Relaxed structures: TiAl7

Biaxial strain was applied to TiAl7 in the (001) plane. Positive strain is tensile. The atoms and the rest of the lattice relaxed, so that the only stress is the imposed one.

TiAl7 (Fm-3m), relaxed in PBEsol (our DFT code):
{"group": "Fm-3m", "cell": {"a": 7.989}, "sites": [["Al", "4b", 0, 0, 0.5], ["Al", "24d", 0, 0.25, 0.25], ["Ti", "4a", 0, 0, 0]]}

TiAl7 (Fm-3m), relaxed in WC (Quantum ESPRESSO):
{"group": "Fm-3m", "cell": {"a": 7.993}, "sites": [["Al", "4b", 0, 0, 0.5], ["Al", "24d", 0, 0.25, 0.25], ["Ti", "4a", 0, 0, 0]]}

TiAl7 (Fm-3m), relaxed in OFR2 (VASP):
{"group": "Fm-3m", "cell": {"a": 7.962}, "sites": [["Al", "4b", 0, 0, 0.5], ["Al", "24d", 0, 0.25, 0.25], ["Ti", "4a", 0, 0, 0]]}

TiAl7 (Fm-3m), relaxed in HSE06 (our DFT code):
{"group": "Fm-3m", "cell": {"a": 8.004}, "sites": [["Al", "4b", 0, 0, 0.5], ["Al", "24d", 0, 0.25, 0.25], ["Ti", "4a", 0, 0, 0]]}

TiAl7 (Fm-3m), -1% biaxial strain in the (001) plane, relaxed in r2SCAN (our DFT code):
{"group": "I4/mmm", "cell": {"a": 5.585, "c": 8.067}, "sites": [["Al", "2b", 0, 0, 0.5], ["Al", "4c", 0, 0.5, 0], ["Al", "8f", 0.25, 0.25, 0.25], ["Ti", "2a", 0, 0, 0]]}

TiAl7 (Fm-3m), -1% biaxial strain in the (001) plane, relaxed in PBEsol (our DFT code):
{"group": "I4/mmm", "cell": {"a": 5.593, "c": 8.076}, "sites": [["Al", "2b", 0, 0, 0.5], ["Al", "4c", 0, 0.5, 0], ["Al", "8f", 0.25, 0.25, 0.25], ["Ti", "2a", 0, 0, 0]]}

TiAl7 (Fm-3m), -1% biaxial strain in the (001) plane, relaxed in OFR2 (VASP):
{"group": "I4/mmm", "cell": {"a": 5.574, "c": 8.05}, "sites": [["Al", "2b", 0, 0, 0.5], ["Al", "4c", 0, 0.5, 0], ["Al", "8f", 0.25, 0.25, 0.25], ["Ti", "2a", 0, 0, 0]]}

TiAl7 (Fm-3m), -1% biaxial strain in the (001) plane, relaxed in HSE06 (our DFT code):
{"group": "I4/mmm", "cell": {"a": 5.603, "c": 8.111}, "sites": [["Al", "2b", 0, 0, 0.5], ["Al", "4c", 0, 0.5, 0], ["Al", "8f", 0.25, 0.25, 0.25], ["Ti", "2a", 0, 0, 0]]}

TiAl7 (Fm-3m), -1% biaxial strain in the (001) plane, relaxed in LDA (CP2K):
{"group": "I4/mmm", "cell": {"a": 5.525, "c": 7.978}, "sites": [["Al", "2b", 0, 0, 0.5], ["Al", "4c", 0, 0.5, 0], ["Al", "8f", 0.25, 0.25, 0.25], ["Ti", "2a", 0, 0, 0]]}

TiAl7 (Fm-3m), +1% biaxial strain in the (001) plane, relaxed in r2SCAN (our DFT code):
{"group": "I4/mmm", "cell": {"a": 5.698, "c": 7.898}, "sites": [["Al", "2b", 0, 0, 0.5], ["Al", "4c", 0, 0.5, 0], ["Al", "8f", 0.25, 0.25, 0.25], ["Ti", "2a", 0, 0, 0]]}

TiAl7 (Fm-3m), +1% biaxial strain in the (001) plane, relaxed in PBEsol (our DFT code):
{"group": "I4/mmm", "cell": {"a": 5.706, "c": 7.911}, "sites": [["Al", "2b", 0, 0, 0.5], ["Al", "4c", 0, 0.5, 0], ["Al", "8f", 0.25, 0.25, 0.25], ["Ti", "2a", 0, 0, 0]]}

TiAl7 (Fm-3m), +1% biaxial strain in the (001) plane, relaxed in OFR2 (VASP):
{"group": "I4/mmm", "cell": {"a": 5.686, "c": 7.882}, "sites": [["Al", "2b", 0, 0, 0.5], ["Al", "4c", 0, 0.5, 0], ["Al", "8f", 0.25, 0.25, 0.25], ["Ti", "2a", 0, 0, 0]]}

TiAl7 (Fm-3m), +1% biaxial strain in the (001) plane, relaxed in HSE06 (our DFT code):
{"group": "I4/mmm", "cell": {"a": 5.716, "c": 7.891}, "sites": [["Al", "2b", 0, 0, 0.5], ["Al", "4c", 0, 0.5, 0], ["Al", "8f", 0.25, 0.25, 0.25], ["Ti", "2a", 0, 0, 0]]}

TiAl7 (Fm-3m), +1% biaxial strain in the (001) plane, relaxed in LDA (CP2K):
{"group": "I4/mmm", "cell": {"a": 5.637, "c": 7.818}, "sites": [["Al", "2b", 0, 0, 0.5], ["Al", "4c", 0, 0.5, 0], ["Al", "8f", 0.25, 0.25, 0.25], ["Ti", "2a", 0, 0, 0]]}

TiAl7 (Fm-3m), +2% biaxial strain in the (001) plane, relaxed in r2SCAN (our DFT code):
{"group": "I4/mmm", "cell": {"a": 5.755, "c": 7.819}, "sites": [["Al", "2b", 0, 0, 0.5], ["Al", "4c", 0, 0.5, 0], ["Al", "8f", 0.25, 0.25, 0.25], ["Ti", "2a", 0, 0, 0]]}

TiAl7 (Fm-3m), +2% biaxial strain in the (001) plane, relaxed in PBEsol (our DFT code):
{"group": "I4/mmm", "cell": {"a": 5.762, "c": 7.835}, "sites": [["Al", "2b", 0, 0, 0.5], ["Al", "4c", 0, 0.5, 0], ["Al", "8f", 0.25, 0.25, 0.25], ["Ti", "2a", 0, 0, 0]]}

TiAl7 (Fm-3m), +2% biaxial strain in the (001) plane, relaxed in WC (Quantum ESPRESSO):
{"group": "I4/mmm", "cell": {"a": 5.765, "c": 7.833}, "sites": [["Al", "2b", 0, 0, 0.5], ["Al", "4c", 0, 0.5, 0], ["Al", "8f", 0.25, 0.25, 0.25], ["Ti", "2a", 0, 0, 0]]}

TiAl7 (Fm-3m), +2% biaxial strain in the (001) plane, relaxed in OFR2 (VASP):
{"group": "I4/mmm", "cell": {"a": 5.743, "c": 7.803}, "sites": [["Al", "2b", 0, 0, 0.5], ["Al", "4c", 0, 0.5, 0], ["Al", "8f", 0.25, 0.25, 0.25], ["Ti", "2a", 0, 0, 0]]}

TiAl7 (Fm-3m), +2% biaxial strain in the (001) plane, relaxed in HSE06 (our DFT code):
{"group": "I4/mmm", "cell": {"a": 5.773, "c": 7.812}, "sites": [["Al", "2b", 0, 0, 0.5], ["Al", "4c", 0, 0.5, 0], ["Al", "8f", 0.25, 0.25, 0.25], ["Ti", "2a", 0, 0, 0]]}

TiAl7 (Fm-3m), +2% biaxial strain in the (001) plane, relaxed in LDA (CP2K):
{"group": "I4/mmm", "cell": {"a": 5.693, "c": 7.745}, "sites": [["Al", "2b", 0, 0, 0.5], ["Al", "4c", 0, 0.5, 0], ["Al", "8f", 0.25, 0.25, 0.25], ["Ti", "2a", 0, 0, 0]]}

TiAl7 (Fm-3m), +2% biaxial strain in the (001) plane, other dimensions held, relaxed in r2SCAN (our DFT code):
{"group": "I4/mmm", "cell": {"a": 5.755, "c": 7.979}, "sites": [["Al", "2b", 0, 0, 0.5], ["Al", "4c", 0, 0.5, 0], ["Al", "8f", 0.25, 0.25, 0.25], ["Ti", "2a", 0, 0, 0]]}

TiAl7 (Fm-3m), +2% biaxial strain in the (001) plane, other dimensions held, relaxed in PBEsol (our DFT code):
{"group": "I4/mmm", "cell": {"a": 5.762, "c": 7.989}, "sites": [["Al", "2b", 0, 0, 0.5], ["Al", "4c", 0, 0.5, 0], ["Al", "8f", 0.25, 0.25, 0.25], ["Ti", "2a", 0, 0, 0]]}

TiAl7 (Fm-3m), +2% biaxial strain in the (001) plane, other dimensions held, relaxed in OFR2 (VASP):
{"group": "I4/mmm", "cell": {"a": 5.743, "c": 7.962}, "sites": [["Al", "2b", 0, 0, 0.5], ["Al", "4c", 0, 0.5, 0], ["Al", "8f", 0.25, 0.25, 0.25], ["Ti", "2a", 0, 0, 0]]}

TiAl7 (Fm-3m), +2% biaxial strain in the (001) plane, other dimensions held, relaxed in HSE06 (our DFT code):
{"group": "I4/mmm", "cell": {"a": 5.773, "c": 8.004}, "sites": [["Al", "2b", 0, 0, 0.5], ["Al", "4c", 0, 0.5, 0], ["Al", "8f", 0.25, 0.25, 0.25], ["Ti", "2a", 0, 0, 0]]}

TiAl7 (Fm-3m), +2% biaxial strain in the (001) plane, other dimensions held, relaxed in LDA (CP2K):
{"group": "I4/mmm", "cell": {"a": 5.693, "c": 7.893}, "sites": [["Al", "2b", 0, 0, 0.5], ["Al", "4c", 0, 0.5, 0], ["Al", "8f", 0.25, 0.25, 0.25], ["Ti", "2a", 0, 0, 0]]}
